Relaxed structures: Ru4Pt

Films of Ru4Pt with (10-10) faces were cut to different thicknesses. Each has the bulk's composition, and bare surfaces. The in-plane lattice was held at the bulk's, and all atoms relaxed.

The (10-10) surface of Ru4Pt (P63/mmc), 4.7 Å film, relaxed in r2SCAN:
20
Lattice="2.7161 0 0 0 21.703 0 0 0 16.1223" pbc="T T F"
Ru 1.358 3.135 6.497
Ru 1.358 7.717 6.497
Ru 1.358 12.012 6.767
Pt 1.358 16.277 6.758
Ru 1.358 20.543 6.767
Pt 0 5.426 6.852
Ru 0 1.079 7.191
Ru 0 9.772 7.191
Ru 0 14.093 7.454
Ru 0 18.461 7.454
Ru 0 3.242 8.668
Ru 0 7.61 8.668
Ru 0 11.931 8.931
Ru 0 20.624 8.931
Pt 0 16.277 9.271
Ru 1.358 1.16 9.355
Pt 1.358 5.426 9.365
Ru 1.358 9.691 9.355
Ru 1.358 13.986 9.625
Ru 1.358 18.568 9.625

The (10-10) surface of Ru4Pt (P63/mmc), 4.7 Å film, relaxed in PBEsol:
20
Lattice="2.704 0 0 0 21.5956 0 0 0 16.1223" pbc="T T F"
Ru 1.352 3.127 6.523
Ru 1.352 7.671 6.523
Pt 1.352 16.197 6.745
Ru 1.352 11.942 6.75
Ru 1.352 20.451 6.75
Pt 0 5.399 6.896
Ru 0 1.069 7.207
Ru 0 9.729 7.207
Ru 0 14.021 7.434
Ru 0 18.373 7.434
Ru 0 3.223 8.689
Ru 0 7.575 8.689
Ru 0 11.867 8.915
Ru 0 20.527 8.915
Pt 0 16.197 9.226
Ru 1.352 1.144 9.372
Pt 1.352 5.399 9.377
Ru 1.352 9.653 9.372
Ru 1.352 13.925 9.599
Ru 1.352 18.468 9.599

The (10-10) surface of Ru4Pt (P63/mmc), 7.0 Å film, relaxed in r2SCAN:
30
Lattice="2.7161 0 0 0 21.703 0 0 0 18.464" pbc="T T F"
Ru 1.358 3.119 6.58
Ru 1.358 7.732 6.58
Ru 1.358 11.997 6.689
Pt 1.358 16.277 6.701
Ru 1.358 20.557 6.689
Pt 0 5.426 6.935
Ru 0 1.043 7.224
Ru 0 9.808 7.224
Ru 0 14.069 7.36
Ru 0 18.486 7.36
Ru 0 3.133 8.772
Ru 0 7.719 8.772
Ru 0 11.924 8.908
Ru 0 20.631 8.908
Pt 0 16.277 9.099
Pt 1.358 5.426 9.365
Ru 1.358 1.072 9.556
Ru 1.358 9.779 9.556
Ru 1.358 13.984 9.692
Ru 1.358 18.57 9.692
Ru 1.358 3.217 11.104
Ru 1.358 7.634 11.104
Ru 1.358 11.895 11.24
Ru 1.358 20.66 11.24
Pt 1.358 16.277 11.529
Ru 0 1.146 11.775
Pt 0 5.426 11.763
Ru 0 9.706 11.775
Ru 0 13.971 11.884
Ru 0 18.584 11.884

The (10-10) surface of Ru4Pt (P63/mmc), 7.0 Å film, relaxed in PBEsol:
30
Lattice="2.704 0 0 0 21.5956 0 0 0 18.464" pbc="T T F"
Ru 1.352 3.116 6.597
Ru 1.352 7.681 6.597
Ru 1.352 11.931 6.693
Pt 1.352 16.197 6.684
Ru 1.352 20.462 6.693
Pt 0 5.399 6.984
Ru 0 1.042 7.241
Ru 0 9.756 7.241
Ru 0 14 7.357
Ru 0 18.393 7.357
Ru 0 3.128 8.788
Ru 0 7.67 8.788
Ru 0 11.866 8.905
Ru 0 20.528 8.905
Pt 0 16.197 9.065
Pt 1.352 5.399 9.399
Ru 1.352 1.068 9.559
Ru 1.352 9.73 9.559
Ru 1.352 13.926 9.676
Ru 1.352 18.467 9.676
Ru 1.352 3.203 11.107
Ru 1.352 7.595 11.107
Ru 1.352 11.84 11.223
Ru 1.352 20.553 11.223
Pt 1.352 16.197 11.48
Ru 0 1.133 11.771
Pt 0 5.399 11.78
Ru 0 9.664 11.771
Ru 0 13.914 11.867
Ru 0 18.479 11.867

The (10-10) surface of Ru4Pt (P63/mmc), 9.4 Å film, relaxed in r2SCAN:
40
Lattice="2.7161 0 0 0 21.703 0 0 0 20.8057" pbc="T T F"
Ru 1.358 3.12 6.616
Ru 1.358 7.731 6.616
Ru 1.358 11.98 6.636
Pt 1.358 16.277 6.622
Ru 1.358 20.574 6.636
Pt 0 5.426 7.003
Ru 0 1.031 7.248
Ru 0 9.82 7.248
Ru 0 14.058 7.323
Ru 0 18.497 7.323
Ru 0 3.141 8.766
Ru 0 7.711 8.766
Ru 0 11.933 8.846
Ru 0 20.622 8.846
Pt 0 16.277 8.996
Pt 1.358 5.426 9.461
Ru 1.358 1.063 9.57
Ru 1.358 9.789 9.57
Ru 1.358 13.996 9.624
Ru 1.358 18.559 9.624
Ru 1.358 3.144 11.182
Ru 1.358 7.707 11.182
Ru 1.358 11.914 11.236
Ru 1.358 20.64 11.236
Pt 1.358 16.277 11.345
Pt 0 5.426 11.81
Ru 0 1.081 11.96
Ru 0 9.77 11.96
Ru 0 13.992 12.039
Ru 0 18.562 12.039
Ru 0 3.206 13.482
Ru 0 7.645 13.482
Ru 0 11.883 13.558
Ru 0 20.672 13.558
Pt 0 16.277 13.803
Ru 1.358 1.129 14.17
Pt 1.358 5.426 14.184
Ru 1.358 9.723 14.17
Ru 1.358 13.972 14.189
Ru 1.358 18.583 14.189

The (10-10) surface of Ru4Pt (P63/mmc), 9.4 Å film, relaxed in PBEsol:
40
Lattice="2.704 0 0 0 21.5956 0 0 0 20.8057" pbc="T T F"
Ru 1.352 3.113 6.631
Ru 1.352 7.684 6.631
Ru 1.352 11.918 6.647
Pt 1.352 16.197 6.632
Ru 1.352 20.475 6.647
Pt 0 5.399 7.038
Ru 0 1.027 7.267
Ru 0 9.77 7.267
Ru 0 13.991 7.329
Ru 0 18.403 7.329
Ru 0 3.131 8.783
Ru 0 7.667 8.783
Ru 0 11.877 8.855
Ru 0 20.517 8.855
Pt 0 16.197 8.99
Pt 1.352 5.399 9.479
Ru 1.352 1.058 9.58
Ru 1.352 9.74 9.58
Ru 1.352 13.936 9.632
Ru 1.352 18.457 9.632
Ru 1.352 3.139 11.174
Ru 1.352 7.659 11.174
Ru 1.352 11.856 11.226
Ru 1.352 20.537 11.226
Pt 1.352 16.197 11.327
Pt 0 5.399 11.816
Ru 0 1.079 11.951
Ru 0 9.719 11.951
Ru 0 13.929 12.023
Ru 0 18.465 12.023
Ru 0 3.193 13.476
Ru 0 7.605 13.476
Ru 0 11.825 13.539
Ru 0 20.568 13.539
Pt 0 16.197 13.768
Ru 1.352 1.12 14.159
Pt 1.352 5.399 14.173
Ru 1.352 9.677 14.159
Ru 1.352 13.911 14.174
Ru 1.352 18.482 14.174
